InGa6N4Sb3 (Cm)

InGa6N4Sb3 was built from InGa6As4Sb3 (Cm; itself made from GaAs by substitution) by replacing As by N.

Method
Structure relaxed by r2SCAN in the program VASP. Relaxed separately: the machine-learned potential PET-OMat-S.

Computing times, on virtual CPUs of a shared Intel Xeon server
Method | k-points | One run
r2SCAN (VASP) | 9×9×3 | 6.2 min on 16 CPUs
HSE06 (VASP) | 5×5×2 | 2.6 h on 16 CPUs
PET-OMat-S | n/a | under 1 s on 1 CPU
One run is the wall time to compute the 14-atom cell from scratch, at fixed geometry with those k-points, plus any analysis of its bands, orbitals and charges, which differs between methods.

An atom moved by 1.5 Å as the cell relaxed, so its bonds may not be those that it was built with. The cell's proportions changed by 31% as it relaxed. A machine-learned potential finds that this structure, once disturbed, distorts and gains at least 8 meV per atom. The density of states is a broadened average over interpolated bands, and can be 20% or more from the value at the Fermi level itself.

Structure
The crystal is monoclinic (Cm). Its primitive cell in extended XYZ format, in Å:
14
Lattice="6.982 -1.6308 0.2398 6.982 1.6308 0.2398 -0.8431 0 11.2201" pbc="T T T"
Ga 11.824 0 10.757
Ga 5.041 0 2.001
Ga 7.722 0 3.565
Ga 12.275 0 5.17
Ga 0.947 0 6.924
Ga 5.297 0 7.783
N 5.778 0 3.908
N 12.921 0 7.064
N 5.682 0 9.752
N 12.465 0 1.399
In 7.717 0 10.64
Sb 9.468 0 5.519
Sb 2.823 0 8.906
Sb 2.147 0 1.677

Properties
Property | r2SCAN | PET-OMat-S
Formation energy (eV/atom) | −0.055 | 0.002
Volume per atom (Å³) | 18.30 | 19.00
Density of states within 0.4 eV of E_F (states/eV per atom) | 0.22 | n/a

It has no band gap in r2SCAN.

Stability
At 0 K, PET-OMat-S finds it unstable, with imaginary vibration at the zone centre (down to 34i cm⁻¹).